Relaxed structures: Cd5HgSe6

In Cd5HgSe6, every Hg atom was replaced by Be, Zn or Pb. Each began in the structure of Cd5HgSe6, and the atoms and the lattice relaxed within its symmetry.

Cd5ZnSe6 (P-3m1), unstable to distortion according to a learned potential, relaxed in PBEsol (GPAW):
{"group": "P-3m1", "cell": {"a": 3.926, "c": 19.349}, "sites": [["Cd", "1b", 0, 0, 0.5], ["Cd", "2d", "1/3", "2/3", 0.1603], ["Cd", "2d", "1/3", "2/3", 0.67], ["Se", "2c", 0, 0, 0.2454], ["Se", "2d", "1/3", "2/3", 0.4151], ["Se", "2d", "1/3", "2/3", 0.9259], ["Zn", "1a", 0, 0, 0]]}

Cd5PbSe6 (P-3m1), held on the lattice of Cd5HgSe6, relaxed in PBEsol (GPAW):
{"group": "P-3m1", "cell": {"a": 3.978, "c": 19.574}, "sites": [["Cd", "1b", 0, 0, 0.5], ["Cd", "2d", "1/3", "2/3", 0.1764], ["Cd", "2d", "1/3", "2/3", 0.6616], ["Pb", "1a", 0, 0, 0], ["Se", "2c", 0, 0, 0.2556], ["Se", "2d", "1/3", "2/3", 0.4186], ["Se", "2d", "1/3", "2/3", 0.904]]}
